Relaxed structures: RuCoSi2

Biaxial strain was applied to RuCoSi2 in the (001) plane. Positive strain is tensile. The atoms and the rest of the lattice relaxed, so that the only stress is the imposed one.

RuCoSi2 (P21), -1% biaxial strain in the (001) plane, spin-polarized, relaxed in PBEsol (VASP):
{"group": "P2_1", "cell": {"a": 4.515, "b": 4.515, "c": 4.612, "beta": 90.22}, "sites": [["Co", "2a", 0.3931, 0.141, 0.3653], ["Ru", "2a", 0.1201, 0.3592, 0.8545], ["Si", "2a", 0.0935, 0.8433, 0.6527], ["Si", "2a", 0.4037, 0.6565, 0.175]]}

RuCoSi2 (P21), -2% biaxial strain in the (001) plane, spin-polarized, relaxed in PBEsol (VASP):
{"group": "P2_1", "cell": {"a": 4.469, "b": 4.469, "c": 4.661, "beta": 90.09}, "sites": [["Co", "2a", 0.3948, 0.1433, 0.3674], ["Ru", "2a", 0.1207, 0.3583, 0.8534], ["Si", "2a", 0.0935, 0.8436, 0.6522], ["Si", "2a", 0.402, 0.6547, 0.1773]]}

RuCoSi2 (P21), -3% biaxial strain in the (001) plane, spin-polarized, relaxed in PBEsol (VASP):
{"group": "P2_1", "cell": {"a": 4.424, "b": 4.423, "c": 4.718, "beta": 90.21}, "sites": [["Co", "2a", 0.3938, 0.1449, 0.3688], ["Ru", "2a", 0.121, 0.3576, 0.8531], ["Si", "2a", 0.0942, 0.8441, 0.6523], ["Si", "2a", 0.4001, 0.6533, 0.1797]]}

RuCoSi2 (P21), -3% biaxial strain in the (001) plane, other dimensions held, spin-polarized, relaxed in PBEsol (VASP):
{"group": "P2_1", "cell": {"a": 4.424, "b": 4.423, "c": 4.567, "beta": 90.2}, "sites": [["Co", "2a", 0.3974, 0.1448, 0.3633], ["Ru", "2a", 0.1181, 0.3572, 0.8523], ["Si", "2a", 0.0949, 0.8441, 0.6506], ["Si", "2a", 0.4036, 0.6539, 0.1751]]}
